Relaxed structures: CuFeBr2I2

Biaxial strain was applied to CuFeBr2I2 in the (001) plane. Positive strain is tensile. Indices refer to the conventional cell of the ordered crystal (P1). On the tetragonal axes of the simpler crystal in which Br and I aren't told apart, (001) is of the type {001}. The atoms and the rest of the lattice relaxed, so that the only stress is the imposed one.

CuFeBr2I2 (P1), spin-polarized, relaxed in PBEsol:
12
Lattice="-5.8232 0.0006 0.0001 0.043 -5.8573 0.0003 -0.2296 -0.3638 11.013" pbc="T T T"
Cu -0.007 -0.018 0.005
Br -4.443 -4.406 1.348
I -1.462 -1.586 1.38
Fe -5.775 -3.076 2.751
I -1.433 -4.579 4.138
Br -4.423 -1.752 4.14
Cu -3.012 -3.129 5.511
I -4.467 -4.697 6.887
Br -1.668 -1.66 6.854
Fe -2.999 -0.33 8.258
Br -1.605 -4.862 9.647
I -4.481 -1.832 9.645

CuFeBr2I2 (P1), spin-polarized, relaxed in r2SCAN+rVV10:
12
Lattice="-5.7812 -0.0084 -0.0136 0.0336 -5.7956 -0.0248 -0.2038 -0.3154 11.178" pbc="T T T"
Cu -0.007 0 0.004
Br -4.363 -4.386 1.363
I -1.488 -1.576 1.382
Fe -5.715 -3.043 2.769
I -1.438 -4.555 4.17
Br -4.398 -1.667 4.175
Cu -2.982 -3.06 5.574
I -4.464 -4.636 6.952
Br -1.591 -1.642 6.971
Fe -2.944 -0.299 8.377
Br -1.593 -4.718 9.758
I -4.448 -1.819 9.765

CuFeBr2I2 (P1), -1% biaxial strain in the (001) plane, spin-polarized, relaxed in HSE06:
12
Lattice="-6.2448 0.0155 0.0105 0.061 -6.2821 -0.0022 -0.2651 -0.3834 11.1429" pbc="T T T"
Cu -6.241 -0.034 0.015
Br -4.903 -4.675 1.388
I -1.426 -1.714 1.413
Fe -6.191 -3.278 2.792
I -1.517 -4.762 4.172
Br -4.765 -2.007 4.18
Cu -3.22 -3.374 5.58
I -4.651 -5.038 6.988
Br -1.944 -1.733 6.956
Fe -3.232 -0.336 8.359
Br -1.745 -5.347 9.745
I -4.803 -1.805 9.75

CuFeBr2I2 (P1), -1% biaxial strain in the (001) plane, spin-polarized, relaxed in PBEsol:
12
Lattice="-5.7656 0.0008 0.0016 0.0427 -5.7995 -0.0037 -0.2304 -0.3525 11.0929" pbc="T T T"
Cu -0.008 -0.014 0.003
Br -4.382 -4.368 1.364
I -1.466 -1.571 1.387
Fe -5.716 -3.044 2.771
I -1.421 -4.548 4.166
Br -4.379 -1.711 4.166
Cu -2.985 -3.09 5.549
I -4.443 -4.647 6.932
Br -1.636 -1.645 6.911
Fe -2.97 -0.321 8.319
Br -1.59 -4.787 9.71
I -4.441 -1.824 9.715

CuFeBr2I2 (P1), -1% biaxial strain in the (001) plane, spin-polarized, relaxed in r2SCAN:
12
Lattice="-5.9419 0.0069 0.0004 0.0501 -5.969 -0.011 -0.2347 -0.3487 11.2609" pbc="T T T"
Cu -0.003 -0.017 0.003
Br -4.561 -4.491 1.394
I -1.455 -1.617 1.406
Fe -5.883 -3.122 2.809
I -1.471 -4.621 4.214
Br -4.512 -1.799 4.219
Cu -3.066 -3.173 5.628
I -4.518 -4.772 7.031
Br -1.732 -1.684 7.029
Fe -3.055 -0.315 8.445
Br -1.633 -4.961 9.843
I -4.585 -1.808 9.85

CuFeBr2I2 (P1), -1% biaxial strain in the (001) plane, spin-polarized, relaxed in r2SCAN+rVV10:
12
Lattice="-5.7228 -0.0087 -0.0125 0.0329 -5.7355 -0.0272 -0.203 -0.3067 11.2877" pbc="T T T"
Cu 0.027 -5.732 -0.024
Br -4.306 -4.345 1.382
I -1.487 -1.559 1.395
Fe -5.657 -3.011 2.797
I -1.427 -4.52 4.208
Br -4.354 -1.632 4.213
Cu -2.952 -3.023 5.627
I -4.433 -4.584 7.019
Br -1.563 -1.626 7.045
Fe -2.913 -0.292 8.46
Br -1.577 -4.649 9.85
I -4.406 -1.81 9.86

CuFeBr2I2 (P1), +1% biaxial strain in the (001) plane, spin-polarized, relaxed in HSE06:
12
Lattice="-6.3709 0.0158 0.0073 0.0623 -6.4091 0.0042 -0.2634 -0.4042 10.9774" pbc="T T T"
Cu -6.364 -0.042 0.012
Br -5.043 -4.758 1.35
I -1.412 -1.746 1.399
Fe -6.318 -3.346 2.75
I -1.539 -4.826 4.117
Br -4.863 -2.099 4.128
Cu -3.28 -3.457 5.499
Br -2.021 -1.764 6.833
I -4.698 -5.144 6.894
Fe -3.296 -0.352 8.233
Br -1.778 -5.514 9.615
I -4.888 -1.815 9.608

CuFeBr2I2 (P1), +1% biaxial strain in the (001) plane, spin-polarized, relaxed in PBEsol:
12
Lattice="-5.882 0.0008 -0.0013 0.0436 -5.9167 0.0038 -0.2294 -0.3741 10.9314" pbc="T T T"
Cu -0.006 -0.021 0.005
Br -4.506 -4.447 1.333
I -1.458 -1.602 1.372
Fe -5.834 -3.109 2.731
I -1.445 -4.611 4.11
Br -4.468 -1.793 4.113
Cu -3.04 -3.166 5.472
I -4.491 -4.747 6.839
Br -1.701 -1.676 6.797
Fe -3.03 -0.338 8.196
Br -1.62 -4.939 9.582
I -4.522 -1.839 9.574

CuFeBr2I2 (P1), +1% biaxial strain in the (001) plane, spin-polarized, relaxed in r2SCAN:
12
Lattice="-6.0619 0.007 0.0001 0.0512 -6.0897 -0.0045 -0.2385 -0.3694 11.0785" pbc="T T T"
Cu -0.002 -0.024 0.004
Br -4.688 -4.573 1.363
I -1.448 -1.649 1.386
Fe -6.006 -3.188 2.766
I -1.497 -4.686 4.151
Br -4.605 -1.88 4.161
Cu -3.126 -3.25 5.541
I -4.572 -4.875 6.924
Br -1.802 -1.716 6.905
Fe -3.12 -0.331 8.307
Br -1.668 -5.113 9.698
I -4.673 -1.822 9.693

CuFeBr2I2 (P1), +1% biaxial strain in the (001) plane, spin-polarized, relaxed in r2SCAN+rVV10:
12
Lattice="-5.8384 -0.0088 -0.0142 0.0336 -5.8514 -0.0222 -0.2058 -0.3245 11.0776" pbc="T T T"
Cu -0.007 -0.003 0.005
Br -4.421 -4.425 1.347
I -1.488 -1.593 1.371
Fe -5.774 -3.074 2.745
I -1.451 -4.587 4.135
Br -4.442 -1.701 4.14
Cu -3.012 -3.096 5.526
I -4.494 -4.685 6.891
Br -1.621 -1.657 6.904
Fe -2.975 -0.306 8.302
Br -1.609 -4.784 9.675
I -4.49 -1.828 9.677

CuFeBr2I2 (P1), +2% biaxial strain in the (001) plane, spin-polarized, relaxed in HSE06:
12
Lattice="-6.434 0.016 0.0063 0.0629 -6.4725 0.0077 -0.2638 -0.4152 10.8958" pbc="T T T"
Cu -6.426 -0.046 0.011
Br -5.113 -4.801 1.332
I -1.404 -1.762 1.391
Fe -6.382 -3.381 2.73
I -1.552 -4.857 4.09
Br -4.913 -2.146 4.105
Cu -3.309 -3.498 5.46
I -4.721 -5.198 6.846
Br -2.06 -1.78 6.773
Fe -3.328 -0.361 8.171
I -4.933 -1.82 9.537
Br -1.797 -5.598 9.554

CuFeBr2I2 (P1), +2% biaxial strain in the (001) plane, spin-polarized, relaxed in PBEsol:
12
Lattice="-5.9403 0.0008 -0.0026 0.0441 -5.9753 0.0078 -0.2292 -0.3849 10.8522" pbc="T T T"
Cu -0.006 -0.025 0.006
Br -4.569 -4.487 1.318
I -1.452 -1.617 1.365
Fe -5.894 -3.141 2.712
I -1.456 -4.642 4.084
Br -4.512 -1.835 4.088
Cu -3.069 -3.204 5.434
Br -1.735 -1.692 6.741
I -4.515 -4.797 6.794
Fe -3.06 -0.346 8.135
Br -1.635 -5.015 9.519
I -4.563 -1.846 9.505

CuFeBr2I2 (P1), +2% biaxial strain in the (001) plane, spin-polarized, relaxed in r2SCAN:
12
Lattice="-6.122 0.0071 -0.0004 0.0517 -6.1499 -0.0006 -0.2398 -0.3805 10.9882" pbc="T T T"
Cu -0.001 -0.028 0.005
Br -4.752 -4.614 1.348
I -1.443 -1.665 1.377
Fe -6.067 -3.221 2.745
I -1.51 -4.718 4.121
Br -4.652 -1.922 4.132
Cu -3.156 -3.29 5.499
Br -1.837 -1.733 6.842
I -4.599 -4.927 6.871
Fe -3.152 -0.34 8.239
Br -1.685 -5.19 9.626
I -4.716 -1.829 9.615

CuFeBr2I2 (P1), +2% biaxial strain in the (001) plane, spin-polarized, relaxed in r2SCAN+rVV10:
12
Lattice="-5.8963 -0.0089 -0.0146 0.034 -5.9093 -0.0187 -0.2078 -0.3351 10.9729" pbc="T T T"
Cu -0.006 -0.007 0.006
Br -4.478 -4.464 1.331
I -1.488 -1.609 1.359
Fe -5.833 -3.106 2.72
I -1.464 -4.621 4.097
Br -4.488 -1.737 4.107
Cu -3.041 -3.133 5.476
I -4.523 -4.736 6.828
Br -1.651 -1.673 6.834
Fe -3.006 -0.314 8.223
Br -1.627 -4.854 9.592
I -4.533 -1.839 9.585

CuFeBr2I2 (P1), +2% biaxial strain in the (001) plane, other dimensions held, spin-polarized, relaxed in HSE06:
12
Lattice="-6.434 0.016 0.0084 0.0629 -6.4725 0.0019 -0.2681 -0.4034 11.0607" pbc="T T T"
Cu -6.426 -0.046 0.012
Br -5.135 -4.805 1.36
I -1.392 -1.755 1.417
Fe -6.383 -3.378 2.771
I -1.554 -4.836 4.15
Br -4.905 -2.157 4.15
Cu -3.312 -3.492 5.54
Br -2.083 -1.779 6.885
I -4.712 -5.185 6.952
Fe -3.332 -0.352 8.296
Br -1.791 -5.603 9.677
I -4.937 -1.794 9.683

CuFeBr2I2 (P1), +2% biaxial strain in the (001) plane, other dimensions held, spin-polarized, relaxed in PBEsol:
12
Lattice="-5.9403 0.0008 0 0.0441 -5.9753 0.0004 -0.2341 -0.3713 11.0123" pbc="T T T"
Cu -0.005 -0.025 0.005
Br -4.59 -4.488 1.34
I -1.442 -1.61 1.387
Fe -5.896 -3.137 2.751
I -1.457 -4.622 4.144
Br -4.505 -1.846 4.134
Cu -3.07 -3.198 5.511
Br -1.759 -1.686 6.846
I -4.507 -4.783 6.893
Fe -3.065 -0.336 8.257
Br -1.63 -5.02 9.64
I -4.566 -1.82 9.65

CuFeBr2I2 (P1), +2% biaxial strain in the (001) plane, other dimensions held, spin-polarized, relaxed in r2SCAN:
12
Lattice="-6.122 0.0071 0.0006 0.0517 -6.15 -0.0081 -0.242 -0.3664 11.1705" pbc="T T T"
Cu -0.001 -0.028 0.004
Br -4.775 -4.616 1.372
I -1.431 -1.658 1.403
Fe -6.068 -3.217 2.787
I -1.509 -4.697 4.187
Br -4.644 -1.934 4.185
Cu -3.157 -3.283 5.586
I -4.587 -4.913 6.985
Br -1.861 -1.727 6.961
Fe -3.154 -0.329 8.376
Br -1.678 -5.196 9.766
I -4.717 -1.802 9.777

CuFeBr2I2 (P1), +2% biaxial strain in the (001) plane, other dimensions held, spin-polarized, relaxed in r2SCAN+rVV10:
12
Lattice="-5.8963 -0.0089 -0.0147 0.034 -5.9094 -0.0251 -0.2071 -0.3226 11.1798" pbc="T T T"
Cu -0.004 -0.007 0.005
Br -4.501 -4.463 1.357
I -1.475 -1.602 1.387
Fe -5.834 -3.102 2.768
I -1.461 -4.602 4.173
Br -4.482 -1.752 4.172
Cu -3.039 -3.128 5.575
I -4.509 -4.723 6.957
Br -1.673 -1.665 6.966
Fe -3.006 -0.304 8.378
Br -1.62 -4.863 9.757
I -4.53 -1.813 9.768
